Relaxed structures: LiAl

In LiAl, every Li atom was replaced by Mg, Sc or Zn. Each began in the structure of LiAl, and the atoms and the lattice relaxed within its symmetry.

LiAl (Fd-3m), relaxed in PBEsol (VASP):
{"group": "Fd-3m", "origin": 2, "cell": {"a": 6.32}, "sites": [["Al", "8b", 0.125, 0.125, 0.625], ["Li", "8a", 0.125, 0.125, 0.125]]}

LiAl (Fd-3m), relaxed in WC (Quantum ESPRESSO):
{"group": "Fd-3m", "origin": 2, "cell": {"a": 6.328}, "sites": [["Al", "8b", 0.125, 0.125, 0.625], ["Li", "8a", 0.125, 0.125, 0.125]]}

LiAl (Fd-3m), relaxed in rSCAN (GPAW):
{"group": "Fd-3m", "origin": 2, "cell": {"a": 6.345}, "sites": [["Al", "8b", 0.125, 0.125, 0.625], ["Li", "8a", 0.125, 0.125, 0.125]]}

MgAl (Fd-3m), unstable to distortion according to a learned potential, relaxed in PBEsol (VASP):
{"group": "Fd-3m", "origin": 2, "cell": {"a": 6.73}, "sites": [["Al", "8b", 0.125, 0.125, 0.625], ["Mg", "8a", 0.125, 0.125, 0.125]]}

MgAl (Fd-3m), unstable to distortion according to a learned potential, relaxed in WC (Quantum ESPRESSO):
{"group": "Fd-3m", "origin": 2, "cell": {"a": 6.736}, "sites": [["Al", "8b", 0.125, 0.125, 0.625], ["Mg", "8a", 0.125, 0.125, 0.125]]}

MgAl (Fd-3m), unstable to distortion according to a learned potential, relaxed in rSCAN (GPAW):
{"group": "Fd-3m", "origin": 2, "cell": {"a": 6.72}, "sites": [["Al", "8b", 0.125, 0.125, 0.625], ["Mg", "8a", 0.125, 0.125, 0.125]]}

ScAl (Fd-3m), unstable to distortion according to a learned potential, relaxed in PBEsol (VASP):
{"group": "Fd-3m", "origin": 2, "cell": {"a": 6.72}, "sites": [["Al", "8b", 0.125, 0.125, 0.625], ["Sc", "8a", 0.125, 0.125, 0.125]]}

ScAl (Fd-3m), unstable to distortion according to a learned potential, relaxed in WC (Quantum ESPRESSO):
{"group": "Fd-3m", "origin": 2, "cell": {"a": 6.719}, "sites": [["Al", "8b", 0.125, 0.125, 0.625], ["Sc", "8a", 0.125, 0.125, 0.125]]}

ScAl (Fd-3m), unstable to distortion according to a learned potential, relaxed in rSCAN (GPAW):
{"group": "Fd-3m", "origin": 2, "cell": {"a": 6.758}, "sites": [["Al", "8b", 0.125, 0.125, 0.625], ["Sc", "8a", 0.125, 0.125, 0.125]]}

ZnAl (Fd-3m), unstable to distortion according to a learned potential, relaxed in WC (Quantum ESPRESSO):
{"group": "Fd-3m", "origin": 2, "cell": {"a": 6.332}, "sites": [["Al", "8b", 0.125, 0.125, 0.625], ["Zn", "8a", 0.125, 0.125, 0.125]]}

ZnAl (Fd-3m), unstable to distortion according to a learned potential, relaxed in rSCAN (GPAW):
{"group": "Fd-3m", "origin": 2, "cell": {"a": 6.337}, "sites": [["Al", "8b", 0.125, 0.125, 0.625], ["Zn", "8a", 0.125, 0.125, 0.125]]}

ZnAl (Fd-3m), held on the lattice of LiAl, relaxed in PBEsol (VASP):
{"group": "Fd-3m", "origin": 2, "cell": {"a": 6.32}, "sites": [["Al", "8b", 0.125, 0.125, 0.625], ["Zn", "8a", 0.125, 0.125, 0.125]]}

ZnAl (Fd-3m), held on the lattice of LiAl, relaxed in WC (Quantum ESPRESSO):
{"group": "Fd-3m", "origin": 2, "cell": {"a": 6.328}, "sites": [["Al", "8b", 0.125, 0.125, 0.625], ["Zn", "8a", 0.125, 0.125, 0.125]]}

ZnAl (Fd-3m), held on the lattice of LiAl, relaxed in rSCAN (GPAW):
{"group": "Fd-3m", "origin": 2, "cell": {"a": 6.345}, "sites": [["Al", "8b", 0.125, 0.125, 0.625], ["Zn", "8a", 0.125, 0.125, 0.125]]}
